Relaxed structures: TaNb3N4

One point defect at a time was put into TaNb3N4: N vacancy (next to 5 Nb and 1 Ta); Nb vacancy (site 1 of 2); Nb vacancy (site 2 of 2). The perfect cell has 32 atoms. Its lattice was held, and the atoms relaxed.

TaNb3N4 (Imm2), relaxed in r2SCAN:
{"group": "Imm2", "cell": {"a": 2.964, "b": 11.179, "c": 5.138}, "sites": [["N", "4d", 0, 0.124, 0.9965], ["N", "4d", 0, 0.375, 0.0035], ["Nb", "2a", 0, 0, 0.3346], ["Nb", "4d", 0, 0.2508, 0.6668], ["Ta", "2b", 0, 0.5, 0.3319]]}

A neutral N vacancy (next to 5 Nb and 1 Ta) in TaNb3N4 (Imm2), 32-atom cell, relaxed in r2SCAN:
31
Lattice="-5.9286 0 0 -2.9643 0 5.1377 -2.9643 11.1793 0" pbc="T T T"
N -5.93 4.192 0.017
N -2.962 4.192 0.017
N -5.916 6.99 0.024
N -2.977 6.99 0.024
Nb -7.411 8.417 0.846
Nb -4.446 2.777 0.857
Nb -1.482 2.768 0.859
Nb -4.446 8.409 0.856
Ta -5.928 5.596 1.703
Ta -2.965 5.596 1.703
Nb -8.892 11.155 1.721
Nb -5.93 11.155 1.721
N -7.411 6.994 2.548
N -4.446 6.977 2.536
N -7.411 1.391 2.603
N -4.446 1.383 2.587
N -7.411 4.202 2.551
N -4.446 4.207 2.551
N -4.446 9.78 2.583
Nb -5.929 2.799 3.427
Nb -2.964 2.799 3.427
Nb -8.898 8.396 3.427
Nb -5.924 8.396 3.427
Nb -7.411 5.6 4.288
Nb -4.446 5.61 4.286
Ta -10.375 11.163 4.272
Ta -7.411 11.166 4.286
N -8.882 1.379 5.114
N -5.94 1.379 5.114
N -8.888 9.794 5.122
N -5.933 9.794 5.122

A neutral N vacancy (next to 5 Nb and 1 Ta) in TaNb3N4 (Imm2), 32-atom cell, relaxed in PBEsol:
31
Lattice="-5.9103 0 0 -2.9551 0 5.1201 -2.9551 11.0378 0" pbc="T T T"
N -5.912 4.139 0.015
N -2.953 4.139 0.015
N -5.897 6.898 0.022
N -2.968 6.898 0.022
Nb -7.388 8.312 0.842
Nb -4.433 2.738 0.853
Nb -1.478 2.732 0.856
Nb -4.433 8.303 0.854
Ta -5.909 5.528 1.698
Ta -2.956 5.528 1.698
Nb -8.867 11.013 1.713
Nb -5.908 11.013 1.713
N -7.388 4.148 2.545
N -4.433 4.15 2.544
N -7.388 6.915 2.542
N -4.433 6.887 2.531
N -7.388 1.379 2.59
N -4.433 1.359 2.576
N -4.433 9.657 2.571
Nb -5.911 2.762 3.415
Nb -2.954 2.762 3.415
Nb -8.872 8.292 3.417
Nb -5.904 8.292 3.417
Nb -7.388 5.532 4.273
Nb -4.433 5.539 4.27
Ta -10.343 11.02 4.259
Ta -7.388 11.02 4.269
N -8.855 1.368 5.097
N -5.921 1.368 5.097
N -8.862 9.667 5.109
N -5.913 9.667 5.109

A neutral Nb vacancy (site 1 of 2) in TaNb3N4 (Imm2), 32-atom cell, relaxed in r2SCAN:
31
Lattice="-5.9286 0 0 -2.9643 0 5.1377 -2.9643 11.1793 0" pbc="T T T"
N -5.944 4.211 0.024
N -2.949 4.211 0.024
Nb -4.446 8.4 0.794
Nb -4.446 2.793 0.859
Nb -1.482 2.781 0.859
Ta -5.938 5.66 1.695
Ta -2.955 5.66 1.695
Nb -8.885 11.109 1.719
Nb -5.937 11.109 1.719
N -7.411 4.221 2.533
N -4.446 4.237 2.549
N -4.446 7.021 2.548
N -7.411 1.365 2.587
N -4.446 1.382 2.568
N -7.411 6.978 2.607
N -4.446 9.733 2.588
N -7.411 9.78 2.649
Nb -5.929 2.803 3.425
Nb -2.964 2.803 3.425
Nb -8.837 8.368 3.458
Nb -5.985 8.368 3.458
Nb -7.411 5.597 4.284
Nb -4.446 5.659 4.292
Ta -10.375 11.107 4.291
Ta -7.411 11.174 4.276
N -8.877 1.371 5.132
N -5.945 1.371 5.132
N -8.84 6.991 5.123
N -5.981 6.991 5.123
N -8.845 9.79 5.093
N -5.977 9.79 5.093

A neutral Nb vacancy (site 1 of 2) in TaNb3N4 (Imm2), 32-atom cell, relaxed in PBEsol:
31
Lattice="-5.9103 0 0 -2.9551 0 5.1201 -2.9551 11.0378 0" pbc="T T T"
N -5.927 4.155 0.022
N -2.938 4.155 0.022
Nb -4.433 8.293 0.802
Nb -1.478 2.743 0.856
Nb -4.433 2.759 0.855
Ta -5.921 5.587 1.69
Ta -2.945 5.587 1.69
Nb -8.857 10.971 1.711
Nb -5.919 10.971 1.711
N -7.388 4.163 2.526
N -4.433 4.179 2.543
N -4.433 6.927 2.542
N -7.388 1.35 2.577
N -4.433 1.367 2.556
N -7.388 6.887 2.594
N -4.433 9.618 2.576
N -7.388 9.662 2.63
Nb -5.91 2.768 3.413
Nb -2.955 2.768 3.413
Nb -8.819 8.264 3.44
Nb -5.957 8.264 3.44
Nb -7.388 5.523 4.269
Nb -4.433 5.586 4.277
Ta -10.343 10.967 4.277
Ta -7.388 11.036 4.263
N -8.848 1.357 5.118
N -5.928 1.357 5.118
N -8.819 6.898 5.106
N -5.957 6.898 5.106
N -8.823 9.668 5.082
N -5.953 9.668 5.082

A neutral Nb vacancy (site 2 of 2) in TaNb3N4 (Imm2), 32-atom cell, relaxed in r2SCAN:
{"group": "Fmm2", "cell": {"a": 5.929, "b": 22.359, "c": 10.275}, "sites": [["N", "8c", 0, 0.0594, 0.9983], ["N", "8c", 0, 0.0618, 0.4931], ["N", "8c", 0, 0.1859, 0.0019], ["N", "8c", 0, 0.1867, 0.5034], ["N", "16e", 0.242, 0.0621, 0.2543], ["N", "16e", 0.2474, 0.1872, 0.7474], ["Nb", "4a", 0, 0, 0.1742], ["Nb", "8b", 0.25, 0.25, 0.4175], ["Nb", "8c", 0, 0.1223, 0.8324], ["Nb", "8c", 0, 0.1252, 0.3333], ["Nb", "16e", 0.2487, 0.1216, 0.5839], ["Ta", "8c", 0, 0.2498, 0.1659], ["Ta", "8d", 0.2386, 0, 0.4124]]}

A neutral Nb vacancy (site 2 of 2) in TaNb3N4 (Imm2), 32-atom cell, relaxed in PBEsol:
{"group": "Fmm2", "cell": {"a": 5.91, "b": 22.076, "c": 10.24}, "sites": [["N", "8c", 0, 0.06, 0.9986], ["N", "8c", 0, 0.0622, 0.4939], ["N", "8c", 0, 0.186, 0.0016], ["N", "8c", 0, 0.1868, 0.5032], ["N", "16e", 0.2428, 0.0624, 0.2537], ["N", "16e", 0.2472, 0.1872, 0.7476], ["Nb", "4a", 0, 0, 0.1727], ["Nb", "8b", 0.25, 0.25, 0.4173], ["Nb", "8c", 0, 0.1224, 0.8324], ["Nb", "8c", 0, 0.1254, 0.3334], ["Nb", "16e", 0.2486, 0.1217, 0.5839], ["Ta", "8c", 0, 0.2497, 0.166], ["Ta", "8d", 0.2405, 0, 0.413]]}
